Relaxed structures: Co2N

The outermost plane of Co on both faces of a (100) film of Co2N was replaced by Cu, Zn or Ir. The film has 12 atoms in its cell. They relaxed, at the in-plane lattice that an earlier step gave it.

A (100) film of Co2N, about 8 Å thick, relaxed in PBEsol (our DFT code):
12
Lattice="4.4846 0 0 0 2.7924 0 0 0 21.2772" pbc="T T F"
Co 3.489 1.396 6.946
N 4.475 0 7.421
Co 1.099 1.396 8.055
Co 3.258 0 8.883
N 2.211 1.396 9.557
Co 1.165 0 10.265
Co 3.407 1.396 11.013
N 4.453 0 11.72
Co 1.016 1.396 12.394
Co 3.342 0 13.222
N 2.233 1.396 13.856
Co 1.246 0 14.331

A (100) film of Co2N, about 8 Å thick, relaxed in vdW-DF3-opt2 (Quantum ESPRESSO):
12
Lattice="4.4846 0 0 0 2.7924 0 0 0 21.2772" pbc="T T F"
Co 3.486 1.396 6.925
N 4.473 0 7.419
Co 1.099 1.396 8.052
Co 3.264 0 8.878
N 2.211 1.396 9.555
Co 1.163 0 10.265
Co 3.406 1.396 11.012
N 4.453 0 11.723
Co 1.022 1.396 12.399
Co 3.341 0 13.225
N 2.231 1.396 13.858
Co 1.244 0 14.352

A (100) film of Co2N, about 8 Å thick, relaxed in r2SCAN (VASP):
12
Lattice="4.4846 0 0 0 2.7924 0 0 0 21.2772" pbc="T T F"
Co 3.489 1.396 6.888
N 0.004 0 7.388
Co 1.143 1.396 7.968
Co 3.23 0 8.826
N 2.189 1.396 9.539
Co 1.156 0 10.281
Co 3.399 1.396 10.997
N 4.431 0 11.738
Co 0.988 1.396 12.451
Co 3.385 0 13.309
N 2.246 1.396 13.889
Co 1.247 0 14.389

A (100) film of Co2N, about 8 Å thick, with Cu for the outermost Co, relaxed in PBEsol (our DFT code):
12
Lattice="4.4846 0 0 0 2.7924 0 0 0 20.3851" pbc="T T F"
Cu 3.326 1.396 6.331
N 0.057 0 6.987
Co 1.037 1.396 7.638
Co 3.31 0 8.392
N 2.252 1.396 9.105
Co 1.229 0 9.847
Co 3.472 1.396 10.538
N 0.01 0 11.28
Co 1.067 1.396 11.993
Co 3.279 0 12.747
N 2.299 1.396 13.398
Cu 1.084 0 14.055

A (100) film of Co2N, about 8 Å thick, with Cu for the outermost Co, relaxed in r2SCAN (VASP):
12
Lattice="4.4846 0 0 0 2.7924 0 0 0 20.3851" pbc="T T F"
Cu 3.311 1.396 6.263
N 0.056 0 6.956
Co 1.061 1.396 7.572
Co 3.325 0 8.367
N 2.246 1.396 9.086
Co 1.213 0 9.838
Co 3.456 1.396 10.547
N 0.003 0 11.299
Co 1.083 1.396 12.018
Co 3.303 0 12.813
N 2.298 1.396 13.429
Cu 1.068 0 14.123

A (100) film of Co2N, about 8 Å thick, with Zn for the outermost Co, spin-polarized, relaxed in PBEsol (our DFT code):
12
Lattice="4.4846 0 0 0 2.7924 0 0 0 20.3851" pbc="T T F"
Zn 3.116 1.396 6.161
N 0.09 0 6.967
Co 1.074 1.396 7.634
Co 3.355 0 8.386
N 2.306 1.396 9.111
Co 1.271 0 9.831
Co 3.513 1.396 10.554
N 0.064 0 11.274
Co 1.113 1.396 11.999
Co 3.316 0 12.751
N 2.332 1.396 13.418
Zn 0.874 0 14.224

A (100) film of Co2N, about 8 Å thick, with Ir for the outermost Co, relaxed in PBEsol (our DFT code):
12
Lattice="4.4846 0 0 0 2.7924 0 0 0 20.3851" pbc="T T F"
Ir 3.331 1.396 6.241
N 0.042 0 7.019
Co 1.143 1.396 7.565
Co 3.284 0 8.401
N 2.223 1.396 9.125
Co 1.188 0 9.841
Co 3.431 1.396 10.545
N 4.465 0 11.26
Co 1.042 1.396 11.984
Co 3.385 0 12.821
N 2.284 1.396 13.366
Ir 1.089 0 14.144

A (100) film of Co2N, about 8 Å thick, with Ir for the outermost Co, relaxed in vdW-DF3-opt2 (Quantum ESPRESSO):
12
Lattice="4.4846 0 0 0 2.7924 0 0 0 20.3851" pbc="T T F"
Ir 3.315 1.396 6.206
N 0.044 0 7.018
Co 1.149 1.396 7.561
Co 3.294 0 8.393
N 2.223 1.396 9.123
Co 1.187 0 9.843
Co 3.429 1.396 10.542
N 4.466 0 11.262
Co 1.052 1.396 11.992
Co 3.391 0 12.824
N 2.286 1.396 13.367
Ir 1.072 0 14.179

A (100) film of Co2N, about 8 Å thick, with Ir for the outermost Co, relaxed in r2SCAN (VASP):
12
Lattice="4.4846 0 0 0 2.7924 0 0 0 20.3851" pbc="T T F"
Ir 3.329 1.396 6.16
N 0.052 0 6.995
Co 1.179 1.396 7.479
Co 3.257 0 8.346
N 2.205 1.396 9.102
Co 1.189 0 9.86
Co 3.432 1.396 10.525
N 4.448 0 11.283
Co 1.015 1.396 12.039
Co 3.421 0 12.906
N 2.294 1.396 13.39
Ir 1.086 0 14.225
